Computed properties of LaPt2Au (P4/mmm)

This crystal was derived from LaPd2Au (P4/mmm) by replacing Pd by Pt.

r2SCAN: meta-GGA DFT (our DFT code), gave the structure
HSE06: hybrid DFT (our DFT code), relaxed for itself
PBEsol: plane-wave DFT (our DFT code), relaxed for itself
r2SCAN+D3(BJ)-ATM+SOC: meta-GGA DFT (our DFT code), relaxed for itself

Computing times, on virtual CPUs of a shared AMD EPYC server
Method | k-points | One run
r2SCAN (our DFT code) | 10×10×10 | 40 s on 1 CPU
r2SCAN (VASP) | 10×10×10 | not given
PBEsol (our DFT code) | 10×10×10 | 30 s on 1 CPU
r2SCAN+D3(BJ)-ATM+SOC (our DFT code) | 10×10×10 | 80 s on 1 CPU
HSE06 (our DFT code) | 8×8×8 | 32 s on 4 CPUs
RPA@r2SCAN (VASP) | n/a | not given
One run is the wall time to compute the 4-atom cell from scratch, at fixed geometry with those k-points, plus any analysis of its bands, orbitals and charges, which differs between methods. The RPA's time for a cell covers about twenty starts of its program, on the primitive cell and several k-meshes, which count as one run.

The Fermi velocity is from interpolated bands, which at times puts it 10 to 20% too low. HSE06 tends to make a metal's bands too wide and its moments too large, so a GGA is often nearer to measurement. The density of states is a broadened average over interpolated bands, and can be 20% or more from the value at the Fermi level itself.

The crystal is tetragonal (P4/mmm). Its primitive cell in fractional coordinates:
a, b, c = 4.338, 4.338, 4.153 Å; α, β, γ = 90°, 90°, 90°
Pt 0 0.5 0.5
Pt 0.5 0 0.5
La 0 0 0
Au 0.5 0.5 0

At 0 K, r2SCAN finds no imaginary vibration at the zone centre, though the machine-learned potential PET-OMAD-S finds it unstable, with imaginary vibration in a supercell of 32 atoms (down to 29i cm⁻¹). The RPA's numerical error is about 5 meV per atom in a crystal with a clear gap and 15 in one without, or at times three times that, so it doesn't resolve smaller differences. In RPA@r2SCAN (VASP), at the r2SCAN geometry, this crystal's formation energy from the elements is −0.722 eV/atom.

Property | r2SCAN | HSE06 | PBEsol | r2SCAN+D3(BJ)-ATM+SOC
Formation energy (eV/atom) | −0.788 | −0.842 | −0.723 | −0.748
Volume per atom (Å³) | 19.54 | 19.42 | 18.86 | 19.29
Bulk modulus (GPa) | n/a | 134 | 150 | n/a
Density of states at E_F (states/eV per atom) | 0.33 | 0.27 | 0.34 | 0.33
Highest phonon at Γ (cm⁻¹) | 156 | 158 | 164 | n/a
Mean Fermi velocity (10⁵ m/s) | 4.2 | 4.7 | 3.8 | 3.7

It has no band gap in r2SCAN. It has none in HSE06 either.